Crystal record: Ag2Al2TeSe3 (Fmm2)

Ag2Al2TeSe3 was derived from AgAlSe2 (P-4m2) by replacing 25% of the Se by Te in an ordered pattern.

VASP relaxed the cell in HSE06, with PBE PAW potentials (Al, Se, Ag, Te_GW), a 450 eV cutoff, Gaussian smearing of 0.02 eV, 25% exact exchange screened at 0.2 1/Å, and energies, forces and stresses corrected to twice the k-points along each axis by r2SCAN's change. A copy was also relaxed with r2SCAN (VASP) and the machine-learned potential PET-OMat-S+D3(BJ).

Computing times, on virtual CPUs of a shared Intel Xeon server
Method | k-points | One run
HSE06 (VASP) | 2×2×2 | 6.8 min on 1 CPU
r2SCAN (VASP) | 5×5×5 | 3.7 min on 4 CPUs
PET-OMat-S+D3(BJ) | n/a | under 1 s on 1 CPU
One run is the wall time to compute the 8-atom cell from scratch, at fixed geometry with those k-points, plus any analysis of its bands, orbitals and charges, which differs between methods. Semilocal runs correct the energies, forces and stresses of HSE06 (VASP) for a coarse k-mesh, and a single run's time leaves them out.

Spin-orbit coupling is left out of the properties listed below, though the crystal holds Te. The HSE06 k-mesh is coarse, which can put its gap about 0.1 eV off.

The crystal is orthorhombic, Fmm2 (No. 42), with a = 7.953 Å, b = 8.172 Å, c = 12.848 Å. Its sites are Al 8c (0, 0.259, 0.0039); Te 4a (0, 0, 0.8829); Se 4a (0, 0, 0.3966), 8b (1/4, 1/4, 0.1121); Ag 8d (0.232, 0, 0.2443).

Property | Method and value
Band gap (eV) | HSE06 gives 1.51, r2SCAN gives 1.03
Volume per atom (Å³) | HSE06 gives 26.09, r2SCAN gives 25.95, PET-OMat-S+D3(BJ) gives 25.53
Bulk modulus (GPa) | HSE06 gives 53, r2SCAN gives 55, PET-OMat-S+D3(BJ) gives 54
Harmonic-mean electron mass (m_e) | r2SCAN gives 0.153

In HSE06 the gap is nearly direct in this ordered cell; the valence edge is mainly Te p and Se p; the conduction edge is mainly Se s, Al s and Ag s. PBEsol in the program VASP disagrees on the band gap, giving 0.48 eV.

At 0 K, PBEsol in the program VASP finds no imaginary vibration at the zone centre. Its HSE06 energy of mixing from AgAlSe2 and AgAlTe2 in the P-4m2 structure is +9 meV/atom.